Orthorhombic Ba2SrHfTi2O9 from first principles

Ba2SrHfTi2O9 was derived from Ba2SrTi3O9 (Cmmm; itself made from BaTiO3 by substitution) by replacing 33.3% of the Ti by Hf in an ordered pattern.

We optimised the atoms and lattice with plane-wave PBE in GPAW, keeping the symmetry. We then ran PBE+U (VASP; U = 4.2 eV on Ti d) on the result. For comparison we relaxed it with local-orbital PBEsol+U (SIESTA; U = 3 eV on Ti 3d) and the machine-learned potential MACE-MPA-0.

Computing times, on virtual CPUs of a shared server
Method | k-points | One run
PBE (GPAW) | 5×5×6 | 4.5 min on 8 CPUs
PBE+U (VASP) | 5×5×6 | not given
PBEsol+U (SIESTA) | 5×5×6 | not given
LAK (VASP) | 5×5×6 | not given
MACE-MPA-0 | n/a | under 1 s on 1 CPU
One run is the wall time to compute the 15-atom cell from scratch, at fixed geometry with those k-points, plus any analysis of its bands, orbitals and charges, which differs between methods.

A machine-learned potential finds that this structure, once disturbed, distorts and gains at least 6 meV per atom.

Orthorhombic, Cmmm (No. 65), with a = 5.749 Å, b = 17.211 Å, c = 4.086 Å
O 2d (0, 0, 1/2), 8p (0.262, 0.0848, 0), 4j (0, 0.3340, 1/2), 4e (1/4, 1/4, 0)
Hf 2a (0, 0, 0)
Ti 4i (0, 0.3339, 0)
Sr 2c (0, 1/2, 1/2)
Ba 4j (0, 0.1708, 1/2)

Hf has 6 O at 2.04 to 2.10 Å; Ti has 6 O at 1.96 to 2.04 Å.

At 0 K, MACE-MPA-0 finds it unstable, with imaginary vibration at the zone centre (down to 256i cm⁻¹).

Property | PBE | PBE+U | PBEsol+U | MACE-MPA-0
Band gap (eV) | 2.11 | 2.55 | 2.38 | n/a
Formation energy (eV/atom) | −3.141 | n/a | n/a | −3.327
Volume per atom (Å³) | 13.48 | n/a | 13.09 | 13.44
Harmonic-mean electron mass (m_e) | n/a | 0.707 | 0.646 | n/a

In PBE the gap is indirect; the valence edge is mainly O p; the conduction edge is mainly Ti d.